Relaxed structures from a DFT study of Mg on C's site in SiC (F-43m)

They can include metastable forms and reference structures, such as a clean host or a free molecule. Learned potentials proposed many of the starting structures, and made any amorphous part.

A periodic cell (C35MgSi36, charge +1, atomic moments summing to 0.5 μB), relaxed in r2SCAN:
72
Lattice="0 -4.3567 8.7134 8.7134 0 4.3567 -4.3567 8.7134 0" pbc="T T T"
Si 0.053 0.145 0.14
C -1.179 3.345 1.089
Mg 1.857 1.795 1.826
Si -0.346 2.193 2.242
Si -2.214 4.399 2.218
Si 0.069 6.491 2.22
Si 2.378 -0.369 2.392
C 1.086 3.226 3.249
C 3.295 1.071 3.298
C -1.072 5.436 3.302
C 3.285 5.453 3.301
C 1.126 7.623 3.302
C 1.068 -1.176 3.375
C -1.192 1.059 3.389
Si -0.009 -0.003 4.399
Si 4.395 -0.015 4.397
Si 2.186 2.177 4.428
Si 6.519 2.195 4.377
Si 0.009 4.339 4.377
Si 4.363 4.364 4.386
Si -2.159 6.487 4.44
Si 2.23 6.556 4.389
C 1.15 5.441 5.431
C 3.29 -1.093 5.471
C 1.093 1.101 5.454
C 5.461 1.092 5.484
C -1.078 3.259 5.473
C 3.285 3.264 5.468
C -3.257 5.421 5.509
C 5.428 5.468 5.479
C 3.303 7.667 5.504
Si 2.2 0.035 6.528
Si 0.063 6.523 6.522
Si -0.005 -2.172 6.554
Si 6.524 -0.013 6.584
Si 0.007 2.18 6.566
Si 4.374 2.183 6.571
Si -2.161 4.333 6.574
Si 2.196 4.353 6.56
Si 4.344 6.532 6.574
C 1.069 -1.023 7.561
C -1.084 1.088 7.646
C 3.284 1.09 7.649
C 1.115 3.254 7.645
C -0.977 5.399 7.555
C 5.449 -1.105 7.653
C -3.25 3.319 7.722
C 5.445 3.278 7.663
C 3.271 5.436 7.657
Si 2.348 -2.055 8.381
Si 6.549 -2.181 8.733
Si 0.003 0.006 8.732
Si 4.373 0.004 8.733
Si -2.171 2.171 8.742
Si 2.207 2.18 8.74
Si 0.041 4.337 8.733
Si 6.497 2.188 8.792
Si 4.359 4.356 8.757
C 5.477 -3.283 9.832
C 3.291 -1.109 9.813
C 7.617 -1.093 9.827
C 1.126 1.065 9.818
C -0.99 3.172 9.807
C 3.281 3.269 9.847
C 5.421 1.103 9.876
Si 4.437 -2.187 10.908
Si 2.202 0.039 10.91
Si 6.538 0.006 10.919
Si 2.219 4.359 10.939
Si 4.369 2.213 10.96
C 7.644 -3.229 12.035
C 5.44 -1.082 12.003

A periodic cell (C35MgSi36, charge +1, atomic moments summing to 1.3 μB), relaxed in r2SCAN:
72
Lattice="0 -4.3567 8.7134 8.7134 0 4.3567 -4.3567 8.7134 0" pbc="T T T"
Si 0.082 0.07 0.113
C -1.163 3.337 1.079
Mg 1.822 1.812 1.852
Si -2.209 4.395 2.218
Si 0.056 6.496 2.218
Si 2.354 -0.366 2.376
Si -0.347 2.37 2.385
C 3.285 1.07 3.294
C 1.098 3.276 3.293
C -1.077 5.444 3.304
C 3.288 5.444 3.302
C 1.122 7.614 3.296
C 1.061 -1.178 3.369
C -1.153 1.059 3.36
Si 0.002 -0.007 4.394
Si 4.389 -0.022 4.386
Si 2.191 2.185 4.433
Si 6.539 2.175 4.371
Si -0.002 4.36 4.397
Si 4.367 4.355 4.383
Si -2.163 6.498 4.435
Si 2.213 6.539 4.389
C 3.29 -1.091 5.474
C 1.096 1.103 5.458
C 5.464 1.086 5.475
C -1.08 3.261 5.482
C 3.287 3.266 5.474
C -3.254 5.42 5.504
C 1.127 5.446 5.455
C 5.431 5.461 5.477
C 3.295 7.639 5.486
Si 2.201 0.034 6.529
Si 0.058 6.536 6.533
Si -0.006 -2.184 6.555
Si 6.543 -0.012 6.566
Si 0.004 2.179 6.568
Si 4.381 2.181 6.566
Si -2.168 4.331 6.576
Si 2.192 4.353 6.564
Si 4.34 6.527 6.569
C 1.066 -1.025 7.565
C -1.083 1.083 7.642
C 3.287 1.094 7.645
C 1.108 3.255 7.645
C -1.008 5.409 7.579
C 5.461 -1.096 7.651
C -3.251 3.276 7.685
C 5.447 3.274 7.661
C 3.271 5.431 7.656
Si 2.353 -2.013 8.391
Si 6.552 -2.182 8.734
Si 0.005 0.006 8.727
Si 4.381 0.009 8.725
Si -2.172 2.16 8.732
Si 2.202 2.179 8.736
Si 0.03 4.336 8.736
Si 6.51 2.188 8.783
Si 4.362 4.354 8.754
C 5.471 -3.286 9.826
C 3.29 -1.099 9.812
C 7.625 -1.097 9.827
C 1.121 1.069 9.819
C -1.009 3.173 9.799
C 3.282 3.261 9.838
C 5.438 1.094 9.857
Si 4.434 -2.19 10.908
Si 2.205 0.048 10.912
Si 6.545 -0.003 10.917
Si 4.368 2.188 10.939
Si 2.214 4.348 10.931
C 7.656 -3.262 12.027
C 5.45 -1.092 12.005

A periodic cell (C35MgSi36), relaxed in r2SCAN:
72
Lattice="0 -4.3567 8.7134 8.7134 0 4.3567 -4.3567 8.7134 0" pbc="T T T"
Si 0.233 0.264 0.25
C -1.209 3.364 1.052
Mg 1.858 1.847 1.849
Si -0.359 2.164 2.147
Si 2.175 -0.352 2.184
Si -2.228 4.406 2.183
Si 0.055 6.496 2.189
C 3.253 1.05 3.245
C 1.067 3.243 3.224
C -1.207 1.063 3.346
C -1.084 5.438 3.273
C 3.273 5.461 3.274
C 1.115 7.625 3.274
C 1.057 -1.21 3.364
Si 4.361 -0.014 4.345
Si 6.514 2.189 4.333
Si -0.001 4.343 4.341
Si -0.022 -0.013 4.352
Si 2.169 2.172 4.39
Si 4.348 4.365 4.354
Si -2.176 6.486 4.409
Si 2.235 6.582 4.371
C 3.276 -1.094 5.438
C 1.076 1.1 5.413
C 5.439 1.092 5.439
C -1.089 3.253 5.432
C 3.267 3.263 5.436
C 1.137 5.449 5.404
C 5.408 5.47 5.448
C -3.267 5.412 5.48
C 3.312 7.69 5.48
Si -0.026 -2.174 6.519
Si 2.184 0.038 6.486
Si 6.512 -0.014 6.54
Si -0.01 2.172 6.525
Si 4.362 2.18 6.533
Si -2.17 4.323 6.54
Si 2.175 4.351 6.527
Si 0.045 6.525 6.491
Si 4.319 6.532 6.548
C 1.059 -1.004 7.501
C -0.996 5.406 7.519
C 5.428 -1.104 7.621
C -1.1 1.076 7.599
C 3.268 1.093 7.613
C 1.094 3.249 7.611
C 5.43 3.278 7.629
C 3.247 5.425 7.627
C -3.241 3.32 7.694
Si 2.17 -2.186 8.361
Si 6.525 -2.187 8.7
Si -0.011 0.004 8.69
Si 4.344 -0.005 8.702
Si -2.177 2.163 8.701
Si 2.191 2.181 8.713
Si 0.016 4.333 8.707
Si 4.347 4.356 8.728
Si 6.485 2.179 8.752
C 5.467 -3.292 9.804
C 3.25 -1.127 9.763
C 7.595 -1.096 9.784
C 1.112 1.065 9.783
C 5.399 1.102 9.841
C -0.996 3.146 9.78
C 3.271 3.27 9.822
Si 4.408 -2.202 10.867
Si 2.19 0.048 10.873
Si 6.517 -0.002 10.877
Si 4.366 2.226 10.946
Si 2.228 4.369 10.935
C 7.666 -3.23 12.028
C 5.415 -1.087 11.964

A periodic cell (C35MgSi36, charge +2), relaxed in r2SCAN:
72
Lattice="0 -4.3567 8.7134 8.7134 0 4.3567 -4.3567 8.7134 0" pbc="T T T"
C -1.172 3.311 1.057
Mg 1.903 1.591 1.578
Si -2.236 4.38 2.182
Si 0.039 6.493 2.201
Si -0.292 2.258 2.252
Si 2.566 -0.502 2.622
C 3.272 1.114 3.249
C 1.079 3.213 3.202
C 1.025 -1.139 3.32
C -1.17 1.073 3.313
C -1.103 5.415 3.267
C 3.255 5.436 3.265
C 1.116 7.614 3.266
Si 6.497 2.186 4.342
Si -0.028 0.007 4.375
Si 4.38 -0.031 4.36
Si 8.653 0.033 4.386
Si 2.164 2.186 4.376
Si -0.024 4.334 4.355
Si 4.34 4.358 4.352
Si -2.183 6.482 4.407
Si 2.186 6.528 4.352
C 3.259 -1.094 5.445
C 1.07 1.11 5.427
C 5.429 1.09 5.442
C 3.256 3.266 5.43
C 1.105 5.429 5.415
C 5.412 5.46 5.447
C -1.108 3.26 5.452
C -3.283 5.425 5.471
C 3.252 7.635 5.467
Si -0.024 -2.176 6.525
Si 6.506 -0.007 6.539
Si 2.178 0.052 6.498
Si -0.019 2.188 6.544
Si 4.348 2.192 6.527
Si -2.198 4.338 6.548
Si 2.175 4.346 6.535
Si 0.038 6.532 6.509
Si 4.325 6.528 6.539
C 5.457 -1.099 7.623
C 1.023 -1.036 7.568
C -1.111 1.101 7.626
C 3.261 1.114 7.617
C 1.086 3.26 7.62
C 5.424 3.272 7.627
C -1.047 5.391 7.589
C 3.253 5.435 7.623
C -3.288 3.298 7.673
Si 2.567 -1.765 8.18
Si 6.543 -2.178 8.705
Si -0.027 0.02 8.708
Si 4.373 0.026 8.679
Si -2.203 2.178 8.721
Si 2.177 2.189 8.711
Si 6.483 2.195 8.746
Si 0.026 4.341 8.716
Si 4.337 4.352 8.718
C 5.46 -3.276 9.799
C 3.272 -1.106 9.795
C 7.604 -1.085 9.804
C 1.091 1.074 9.791
C 5.413 1.1 9.83
C -1.057 3.229 9.787
C 3.259 3.267 9.809
Si 4.434 -2.172 10.88
Si 2.172 0.024 10.875
Si 6.525 0.012 10.893
Si 4.333 2.192 10.908
Si 2.19 4.351 10.896
C 7.61 -3.24 11.99
C 5.433 -1.076 11.977

A periodic cell (C71MgSi72), relaxed in r2SCAN:
144
Lattice="-8.7134 -6.535 6.535 -8.7134 -6.535 -6.535 8.7134 -6.535 6.535" pbc="T T T"
C -9.74 -7.562 -5.398
Si -6.544 -6.893 -4.364
Si -8.731 -8.729 -4.338
C -5.465 -5.476 -3.28
C -7.649 -7.74 -3.166
Si -8.718 -10.897 -2.166
Si -10.893 -8.716 -2.175
Si -8.728 -6.55 -2.163
Si -4.361 -6.548 -2.178
Si -6.531 -8.764 -2.123
C -9.809 -11.981 -1.082
C -11.977 -9.803 -1.087
C -7.626 -9.836 -1.052
C -3.286 -9.795 -1.097
C -9.808 -7.634 -1.075
C -5.45 -7.626 -1.08
C -3.272 -5.436 -1.094
Si -8.719 -13.067 0.007
Si -4.346 -13.068 0.005
Si -10.886 -10.887 0.004
Si -6.533 -10.907 0.017
Si -2.195 -10.877 -0.017
Si -8.712 -8.721 0.013
Si -4.361 -8.71 0.006
Si -0.016 -8.7 -0.012
Si -6.535 -6.538 0.012
Si -2.185 -6.526 -0.003
Si -4.343 -4.342 0.007
Si -2.119 -2.123 0.026
Si 0.27 -12.8 0.268
C -9.808 -14.154 1.091
C -11.974 -11.989 1.086
C -7.628 -11.977 1.098
C -3.263 -11.978 1.096
C -9.805 -9.799 1.105
C -5.443 -9.809 1.091
C -1.207 -9.702 1.064
C -7.62 -7.63 1.096
C -3.298 -7.591 1.085
C 1.077 -7.614 1.083
C -5.452 -5.427 1.087
C -1.082 -5.441 1.077
C 1.094 -3.266 1.1
C -3.243 -3.245 1.085
Mg 1.867 -11.2 1.876
Si -8.719 -15.24 2.175
Si -10.886 -13.07 2.187
Si -6.533 -13.058 2.167
Si -2.193 -13.089 2.196
Si -13.013 -10.899 2.176
Si -8.709 -10.879 2.196
Si -4.354 -10.892 2.182
Si -0.363 -10.901 2.167
Si -10.878 -8.7 2.199
Si -6.53 -8.72 2.181
Si -2.231 -8.661 2.186
Si 2.166 -8.656 2.174
Si -8.703 -6.539 2.191
Si -4.369 -6.518 2.172
Si -0.01 -6.526 2.18
Si -2.166 -4.354 2.164
Si 2.174 -4.358 2.19
C -7.627 -14.128 3.237
C -3.243 -5.444 3.235
C -11.977 -14.161 3.271
C -3.284 -14.171 3.278
C -9.805 -11.969 3.276
C -5.443 -11.984 3.265
C -11.976 -9.796 3.279
C -7.619 -9.786 3.289
C -3.278 -9.796 3.278
C 1.055 -9.819 3.254
C -9.784 -7.613 3.295
C -5.441 -7.631 3.252
C -1.097 -7.616 3.269
C 3.269 -7.623 3.279
C 1.083 -5.448 3.276
C -1.099 -3.284 3.278
C 3.273 -3.283 3.281
C -1.205 -12.006 3.368
Si -6.531 -15.197 4.308
Si -6.522 -6.553 4.343
Si -4.308 -4.348 4.309
Si -10.894 -15.249 4.357
Si -8.712 -13.061 4.353
Si -4.36 -13.069 4.364
Si -10.878 -10.875 4.375
Si -6.529 -10.894 4.353
Si -2.23 -10.888 4.411
Si 2.167 -10.899 4.418
Si -8.681 -8.663 4.412
Si -4.366 -8.715 4.359
Si -0.023 -8.718 4.356
Si 4.371 -8.702 4.371
Si -2.18 -6.529 4.356
Si 2.171 -6.533 4.368
Si 4.36 -4.368 4.362
C -7.652 -16.239 5.333
C -5.349 -5.47 5.335
C -5.45 -14.155 5.447
C -9.809 -14.148 5.439
C -7.621 -11.978 5.445
C -5.441 -9.821 5.442
C -3.262 -7.631 5.442
C 1.078 -7.628 5.446
C -9.743 -18.47 5.508
C -3.297 -11.99 5.483
C 1.077 -11.99 5.459
C -9.784 -9.779 5.462
C -1.097 -9.805 5.457
C 3.27 -9.794 5.45
C -7.578 -7.566 5.508
C 5.47 -7.613 5.46
C 3.269 -5.454 5.453
Si -6.553 -17.441 6.176
Si -4.363 -15.253 6.525
Si -6.535 -13.062 6.535
Si -2.185 -13.079 6.547
Si -8.702 -10.883 6.537
Si -0.011 -10.895 6.547
Si -6.521 -8.731 6.522
Si -2.18 -8.717 6.544
Si 2.171 -8.706 6.541
Si -4.347 -6.548 6.526
Si -4.368 -10.9 6.555
C -5.47 -16.359 7.598
C -3.274 -14.17 7.638
C -5.452 -11.986 7.646
C -1.083 -11.998 7.633
C -3.241 -9.838 7.629
C 1.082 -9.799 7.625
C -5.348 -7.741 7.603
C 3.27 -7.621 7.619
Si -4.345 -13.067 8.731
Si -2.167 -10.91 8.718
Si 2.174 -10.884 8.715
Si -4.308 -8.766 8.725
Si 4.361 -8.711 8.706
C -3.244 -11.989 9.828
C 1.094 -11.976 9.807
C -1.1 -9.796 9.787
C 3.273 -9.794 9.79
Si -2.121 -13.047 10.949
Si -0.019 -10.877 10.877

A periodic cell (C71MgSi72, charge +2), relaxed in r2SCAN:
144
Lattice="-8.7134 -6.535 6.535 -8.7134 -6.535 -6.535 8.7134 -6.535 6.535" pbc="T T T"
C -9.813 -7.627 -5.425
Si -6.104 -7.071 -3.843
C -5.436 -5.433 -3.288
C -7.667 -7.69 -3.201
Si -10.87 -8.705 -2.187
Si -6.525 -8.788 -2.102
Si -4.308 -6.568 -2.145
C -11.941 -9.798 -1.094
C -7.635 -9.835 -1.058
C -3.272 -9.799 -1.094
C -9.8 -7.621 -1.083
C -5.441 -7.633 -1.064
C -3.254 -5.44 -1.085
Si -10.859 -10.886 -0.004
Si -6.53 -10.906 0.015
Si -2.203 -10.884 -0.008
Si -8.713 -8.713 0.01
Si -4.35 -8.72 0.016
Si -0.004 -8.69 -0.001
Si -6.531 -6.536 0.012
Si -2.169 -6.533 0.006
Si -4.356 -4.357 -0.002
Si -2.184 -2.185 -0.007
C -11.954 -11.981 1.088
C -7.624 -11.98 1.089
C -3.269 -11.98 1.089
C -9.795 -9.799 1.098
C -5.444 -9.804 1.095
C -1.11 -9.791 1.068
C -7.619 -7.624 1.093
C -3.267 -7.619 1.092
C 1.098 -7.625 1.083
C -5.441 -5.444 1.088
C -1.079 -5.445 1.088
C -3.264 -3.269 1.083
C 1.099 -3.265 1.094
Mg -15.383 -11.894 1.166
Si -10.859 -13.074 2.181
Si -6.53 -13.054 2.163
Si -2.204 -13.077 2.185
Si -12.995 -10.882 2.184
Si -8.705 -10.884 2.185
Si -4.357 -10.889 2.181
Si -0.134 -10.869 2.202
Si -10.875 -8.707 2.179
Si -6.531 -8.71 2.183
Si -2.191 -8.7 2.185
Si 2.174 -8.704 2.174
Si -8.705 -6.533 2.179
Si -4.357 -6.532 2.179
Si 0.006 -6.532 2.177
Si -2.169 -4.357 2.169
Si 2.182 -4.37 2.18
Si -0.003 -2.2 2.178
C -7.636 -14.125 3.236
C 1.089 -9.84 3.228
C -11.943 -14.163 3.27
C -3.272 -14.162 3.271
C -9.795 -11.972 3.269
C -5.444 -11.975 3.264
C -1.111 -12.003 3.279
C -11.965 -9.794 3.275
C -7.617 -9.789 3.28
C -3.267 -9.8 3.27
C -9.794 -7.616 3.273
C -5.445 -7.617 3.276
C -1.082 -7.628 3.26
C 3.268 -7.632 3.26
C -3.252 -5.451 3.258
C 1.091 -5.449 3.268
C -1.086 -3.274 3.263
C 3.273 -3.289 3.272
Si -6.525 -15.172 4.282
Si -4.306 -4.325 4.32
Si -10.87 -15.255 4.364
Si -8.713 -13.058 4.356
Si -4.349 -13.051 4.351
Si -0.004 -13.07 4.38
Si -10.875 -10.889 4.361
Si -6.53 -10.889 4.36
Si -2.191 -10.885 4.37
Si 2.173 -10.895 4.364
Si -8.719 -8.706 4.363
Si -4.359 -8.71 4.359
Si -0.008 -8.717 4.352
Si 4.356 -8.713 4.355
Si -6.539 -6.531 4.352
Si -2.164 -6.536 4.353
Si 2.182 -6.536 4.352
Si -0.001 -4.367 4.356
Si 4.364 -4.374 4.362
C -9.815 -18.493 5.442
C -7.669 -16.271 5.379
C -9.799 -14.152 5.449
C -5.44 -14.134 5.441
C -7.622 -11.976 5.445
C -3.264 -11.978 5.449
C 1.099 -11.986 5.443
C -1.082 -9.808 5.441
C 3.268 -9.808 5.435
C -3.253 -7.629 5.44
C 1.095 -7.635 5.432
C 5.448 -7.624 5.444
C -1.082 -5.453 5.444
C 3.269 -5.451 5.448
C -9.793 -9.796 5.453
C -5.445 -9.794 5.453
C -7.622 -7.586 5.483
C -5.43 -5.462 5.457
Si -6.098 -16.899 5.997
Si -4.309 -15.215 6.503
Si -6.53 -13.055 6.533
Si -2.168 -13.061 6.536
Si -8.706 -10.892 6.535
Si -4.358 -10.894 6.536
Si 0.006 -10.893 6.535
Si -6.539 -8.718 6.537
Si -2.164 -8.716 6.533
Si 2.181 -8.715 6.53
Si -4.295 -6.54 6.529
Si 0.007 -6.54 6.528
Si 4.357 -6.536 6.532
Si 8.613 -6.543 6.525
C -5.434 -16.356 7.642
C -3.255 -14.15 7.629
C -5.442 -11.98 7.625
C -1.077 -11.981 7.624
C -3.252 -9.814 7.617
C 1.093 -9.801 7.619
C -5.428 -7.612 7.603
C -1.082 -7.626 7.615
C 3.268 -7.621 7.616
Si -4.357 -13.067 8.713
Si -2.167 -10.902 8.712
Si 2.182 -10.889 8.701
Si -4.304 -8.75 8.74
Si 0 -8.712 8.703
Si 4.363 -8.706 8.696
C -3.262 -11.983 9.801
C 1.099 -11.974 9.806
C -1.086 -9.805 9.794
C 3.273 -9.792 9.774
Si -2.185 -13.074 10.883
Si -0.004 -10.89 10.868

A periodic cell (C71MgSi72, charge +4), relaxed in r2SCAN:
144
Lattice="-8.7134 -6.535 6.535 -8.7134 -6.535 -6.535 8.7134 -6.535 6.535" pbc="T T T"
C -9.784 -7.602 -5.416
Si -6.31 -6.919 -4.126
C -9.805 -9.804 -3.263
C -5.443 -9.807 -3.256
C -5.457 -5.461 -3.274
C -7.653 -7.676 -3.215
Si -8.716 -10.893 -2.17
Si -4.355 -10.901 -2.166
Si -10.883 -8.705 -2.181
Si -6.521 -8.771 -2.111
Si -4.316 -6.566 -2.132
C -9.802 -11.977 -1.084
C -5.447 -11.981 -1.082
C -11.972 -9.798 -1.089
C -7.633 -9.819 -1.064
C -3.272 -9.799 -1.088
C -9.804 -7.623 -1.079
C -5.447 -7.624 -1.076
C -3.266 -5.432 -1.085
Si -13.033 -13.069 0.001
Si -8.716 -13.058 0.012
Si -4.362 -13.068 0.003
Si -10.87 -10.882 0.001
Si -6.534 -10.9 0.017
Si -2.212 -10.891 -0.005
Si -8.713 -8.713 0.015
Si -4.359 -8.72 0.013
Si -0.004 -8.671 0
Si -6.533 -6.54 0.027
Si -2.176 -6.526 0.005
Si -4.351 -4.35 0.014
Si -2.176 -2.175 -0.003
C -9.802 -14.155 1.094
C -5.446 -14.153 1.091
C -11.962 -11.984 1.088
C -7.626 -11.976 1.096
C -3.27 -11.977 1.095
C -9.801 -9.797 1.1
C -5.446 -9.803 1.095
C -1.144 -9.753 1.066
C -7.623 -7.626 1.098
C -3.284 -7.603 1.084
C 1.081 -7.601 1.086
C -5.448 -5.434 1.094
C -1.089 -5.438 1.086
C -3.259 -3.256 1.092
C 1.092 -3.267 1.097
Mg 1.857 -11.207 1.861
Si -8.717 -15.242 2.179
Si -4.354 -15.238 2.171
Si -10.87 -13.071 2.19
Si -6.534 -13.055 2.172
Si -2.212 -13.076 2.181
Si -12.975 -10.893 2.177
Si -8.709 -10.885 2.188
Si -4.366 -10.889 2.183
Si -10.877 -8.706 2.186
Si -6.534 -8.716 2.181
Si -2.238 -8.65 2.202
Si 2.171 -8.614 2.176
Si -8.709 -6.537 2.181
Si -4.368 -6.524 2.178
Si -0.009 -6.51 2.185
Si -2.17 -4.351 2.171
Si 2.176 -4.361 2.187
Si -0.01 -2.208 2.181
Si -0.389 -10.662 2.411
C -9.806 -16.334 3.267
C -5.443 -16.328 3.264
C -11.972 -14.16 3.274
C -3.272 -14.16 3.273
C -7.634 -14.136 3.252
C -9.801 -11.972 3.275
C -5.445 -11.977 3.269
C -1.145 -12.006 3.32
C -11.976 -9.793 3.279
C -7.619 -9.794 3.278
C -3.275 -9.794 3.278
C 1.069 -9.809 3.261
C -9.795 -7.616 3.281
C -5.445 -7.623 3.266
C -1.094 -7.613 3.272
C 3.271 -7.618 3.278
C -3.252 -5.449 3.251
C 1.087 -5.441 3.275
Si -6.521 -15.182 4.299
Si -6.537 -6.542 4.326
Si -4.296 -4.332 4.301
Si -10.884 -15.253 4.367
Si -8.712 -13.056 4.359
Si -4.358 -13.059 4.352
Si -0.004 -13.071 4.4
Si -10.877 -10.886 4.366
Si -6.534 -10.89 4.356
Si -2.239 -10.87 4.423
Si -8.712 -8.713 4.359
Si -4.369 -8.705 4.366
Si -0.034 -8.668 4.404
Si 4.361 -8.706 4.366
Si -2.178 -6.521 4.368
Si 2.174 -6.52 4.368
Si 2.171 -10.895 4.456
C -7.653 -16.287 5.395
C -9.804 -14.151 5.448
C -5.447 -14.149 5.446
C -7.622 -11.973 5.446
C -5.445 -9.805 5.448
C -3.266 -7.622 5.449
C -5.399 -5.469 5.395
C -9.783 -18.487 5.469
C -3.285 -11.988 5.47
C 1.082 -11.986 5.47
C -9.795 -9.791 5.455
C -1.094 -9.799 5.459
C 3.271 -9.793 5.454
C -7.597 -7.603 5.469
C 1.092 -7.618 5.453
C 5.451 -7.618 5.454
Si -6.308 -17.195 6.15
Si -4.315 -15.203 6.505
Si -2.175 -13.067 6.546
Si -6.533 -13.046 6.531
Si -8.708 -10.89 6.535
Si -4.368 -10.892 6.548
Si -6.536 -8.745 6.53
Si -2.178 -8.703 6.55
Si -8.753 -6.573 6.498
Si -0.009 -10.887 6.56
Si 2.174 -8.704 6.551
C -5.456 -16.344 7.609
C -3.267 -14.156 7.64
C -5.447 -11.978 7.636
C -1.088 -11.985 7.634
C -3.252 -9.819 7.623
C 1.086 -9.796 7.629
C -5.398 -7.676 7.602
Si -4.351 -13.057 8.723
Si -2.17 -10.901 8.721
Si 2.175 -10.884 8.711
Si -4.298 -8.77 8.739
C -3.26 -11.979 9.816
C 1.092 -11.975 9.804
Si -2.177 -13.074 10.897
Si -0.009 -10.89 10.861

A periodic cell (C71MgSi72, charge +1, atomic moments summing to 0.5 μB), relaxed in r2SCAN:
144
Lattice="-8.7134 -6.535 6.535 -8.7134 -6.535 -6.535 8.7134 -6.535 6.535" pbc="T T T"
C -9.743 -7.565 -5.418
Si -6.385 -6.888 -4.199
C -5.444 -5.467 -3.255
C -7.651 -7.711 -3.185
Si -10.892 -8.716 -2.18
Si -6.533 -8.769 -2.121
Si -4.337 -6.555 -2.149
C -11.976 -9.806 -1.095
C -7.631 -9.832 -1.058
C -3.287 -9.797 -1.098
C -9.812 -7.638 -1.072
C -5.452 -7.63 -1.077
C -3.262 -5.441 -1.083
Si -8.721 -13.067 0.004
Si -4.356 -13.071 0.003
Si -10.884 -10.889 -0.004
Si -6.537 -10.909 0.014
Si -2.209 -10.877 -0.013
Si -8.716 -8.723 0.015
Si -4.361 -8.716 0.01
Si -0.013 -8.711 -0.009
Si -6.536 -6.542 0.018
Si -2.176 -6.534 0.004
Si -4.342 -4.346 0.01
Si -2.137 -2.139 0.01
Si 0.119 -12.873 0.108
C -9.812 -14.154 1.089
C -11.974 -11.988 1.082
C -7.631 -11.979 1.094
C -3.267 -11.983 1.093
C -9.806 -9.805 1.101
C -5.447 -9.813 1.09
C -1.189 -9.735 1.069
C -7.624 -7.633 1.096
C -3.294 -7.601 1.086
C 1.073 -7.619 1.084
C -5.45 -5.431 1.086
C -1.078 -5.444 1.077
C 1.094 -3.269 1.094
C -3.246 -3.244 1.084
Mg 1.856 -11.214 1.871
Si -10.886 -13.072 2.185
Si -6.539 -13.061 2.168
Si -2.205 -13.091 2.196
Si -13.003 -10.895 2.174
Si -8.712 -10.886 2.191
Si -4.361 -10.897 2.182
Si -0.369 -10.902 2.234
Si -10.881 -8.708 2.191
Si -6.533 -8.725 2.177
Si -2.229 -8.674 2.187
Si 2.161 -8.658 2.173
Si -8.709 -6.54 2.182
Si -4.364 -6.52 2.171
Si -0.012 -6.528 2.181
Si -2.16 -4.353 2.158
Si 2.172 -4.365 2.187
Si -0.008 -2.194 2.184
C -7.63 -14.136 3.241
C -5.443 -7.636 3.247
C -3.233 -5.444 3.227
C -11.979 -14.162 3.272
C -3.286 -14.173 3.276
C -9.806 -11.975 3.274
C -5.448 -11.985 3.267
C -11.975 -9.799 3.28
C -7.622 -9.791 3.284
C -3.284 -9.801 3.277
C 1.055 -9.826 3.263
C -9.792 -7.616 3.285
C -1.098 -7.624 3.266
C 3.264 -7.629 3.276
C 1.082 -5.45 3.273
C -1.091 -3.275 3.27
C 3.267 -3.281 3.277
C -1.223 -12.019 3.385
Si -6.532 -15.207 4.308
Si -6.52 -6.55 4.326
Si -4.301 -4.348 4.293
Si -10.892 -15.253 4.357
Si -8.713 -13.067 4.353
Si -4.366 -13.071 4.363
Si -0.025 -13.082 4.386
Si -10.876 -10.884 4.373
Si -6.534 -10.894 4.355
Si -2.247 -10.89 4.42
Si 2.163 -10.896 4.436
Si -8.696 -8.68 4.391
Si -4.369 -8.714 4.357
Si -0.03 -8.717 4.363
Si 4.364 -8.708 4.368
Si -2.178 -6.531 4.352
Si 2.167 -6.535 4.366
Si -0.004 -4.363 4.363
Si 4.355 -4.369 4.363
C -7.65 -16.266 5.347
C -5.336 -5.479 5.316
C -9.807 -14.159 5.442
C -5.455 -14.161 5.446
C -7.621 -11.982 5.443
C -5.448 -9.812 5.446
C -3.262 -7.633 5.44
C 1.076 -7.63 5.445
C 3.264 -5.456 5.449
C -1.094 -5.447 5.447
C -9.776 -18.467 5.471
C -3.309 -11.992 5.488
C 1.073 -11.993 5.466
C -9.786 -9.785 5.457
C -1.104 -9.81 5.457
C 3.27 -9.796 5.455
C -7.593 -7.569 5.493
C 5.46 -7.615 5.453
Si -6.5 -17.444 6.174
Si -4.36 -15.255 6.517
Si -6.539 -13.067 6.533
Si -2.193 -13.08 6.548
Si -8.703 -10.891 6.533
Si -6.534 -8.728 6.524
Si -2.181 -8.716 6.542
Si 2.168 -8.704 6.542
Si -4.337 -6.542 6.515
Si -4.378 -10.901 6.556
Si -0.017 -10.892 6.551
C -5.471 -16.367 7.597
C -3.277 -14.177 7.634
C -5.458 -11.99 7.644
C -1.091 -11.997 7.629
C -3.252 -9.833 7.625
C 1.08 -9.798 7.622
C -5.373 -7.709 7.602
C 3.264 -7.621 7.619
Si -4.352 -13.073 8.722
Si -2.173 -10.909 8.714
Si 2.175 -10.882 8.706
Si -4.309 -8.768 8.726
Si -0.007 -8.704 8.705
Si 4.357 -8.709 8.703
C -3.259 -11.987 9.816
C 1.091 -11.976 9.797
C -1.102 -9.796 9.783
C 3.272 -9.796 9.785
Si -2.152 -13.059 10.918
Si -0.015 -10.874 10.861
